TiZnB (P-3m1)

This crystal was built from TiAuB (P-3m1) by replacing Au by Zn.

How was it computed?
Our DFT code relaxed the cell in r2SCAN, with our DFT code's soft PAW datasets, plane waves to 500 eV, Gaussian smearing of 0.1 eV. A copy was also relaxed with PBEsol (our DFT code).

Computing times, on virtual CPUs of a shared AMD EPYC server
Method | k-points | One run
r2SCAN (our DFT code) | 15×15×4 | 53 s on 1 CPU
PBEsol (our DFT code) | 15×15×4 | 30 s on 1 CPU
mBEEF (VASP) | 15×15×4 | not given
r2SCAN+rVV10 (our DFT code) | 15×15×4 | 37 s on 1 CPU
HSE06 (our DFT code) | 12×12×3 | 58 s on 4 CPUs
HISS (our DFT code) | 12×12×3 | 43 s on 4 CPUs
PBEsol+DMFT (w2dynamics) | 18×18×6 | not given
One run is the wall time to compute the 6-atom cell from scratch, at fixed geometry with those k-points, plus any analysis of its bands, orbitals and charges, which differs between methods. DMFT's k-points and times are for primitive cells, which can have fewer atoms, and one run covers its bands and all the iterations of its loop.

The plasma energy is the unscreened one, from the bands' slopes on the Fermi surface, which was sampled on a fine grid of its own, and not on the k-mesh. It is not the plasmon's energy, which is shifted by transitions between bands. Among metals that have been measured, Drude fits to optical data mostly come within 10% of such values for simple and noble metals. They are up to about 40% lower for transition metals and their compounds, and lower still for strongly correlated ones. The mean over directions is a root mean square, and can be far from the value in any one direction: here the values in the basal plane and along c differ by a factor of up to 1.7. The resistivity is only the part that phonons cause in a perfect, ordered crystal, by the Boltzmann equation with harmonic phonons and no thermal expansion. In tests, half of 74 compounds measured 1.1 to 2 times r2SCAN's value, or 1.2 to 2.1 times PBEsol's, in part from their defects. A quarter measured more, carbides often several times as much, and a few about a third less than was computed. The mean over directions is the inverse of the mean conductivity, and is near a polycrystal's value.

Where are the atoms?
The crystal is trigonal (P-3m1). Its primitive cell in POSCAR format:
TiZnB
1.0
2.9862 0 0
-1.4931 2.5861 0
0 0 9.6358
B Ti Zn
2 2 2
Direct
0.3333 0.6667 0.9988
0.6667 0.3333 0.0012
0 0 0.1623
0 0 0.8377
0.3333 0.6667 0.3918
0.6667 0.3333 0.6082

What does the calculation predict?
Property | r2SCAN | PBEsol
Formation energy (eV/atom) | −0.582 | −0.587
Volume per atom (Å³) | 12.40 | 12.19
Resistivity from phonons at 300 K (mean over directions), in μΩ cm | 37.4 | 33.8
Drude plasma energy (mean over directions), in eV | 3.61 | 3.44

It has no band gap in r2SCAN, and the states at the Fermi level are mainly Ti d. It has none in HSE06 or HISS either. Dynamical mean-field theory (PBEsol+DMFT in w2dynamics; U = 3.7 eV and J = 0.57 eV on Ti d) describes the paramagnet at 600 K. Such results depend on U and J. The paramagnet is a Fermi liquid. It has a mass enhancement of 1.1 and no large unscreened d moment.

What is known of its stability?
At 0 K, r2SCAN finds no imaginary vibration in a supercell of 300 atoms.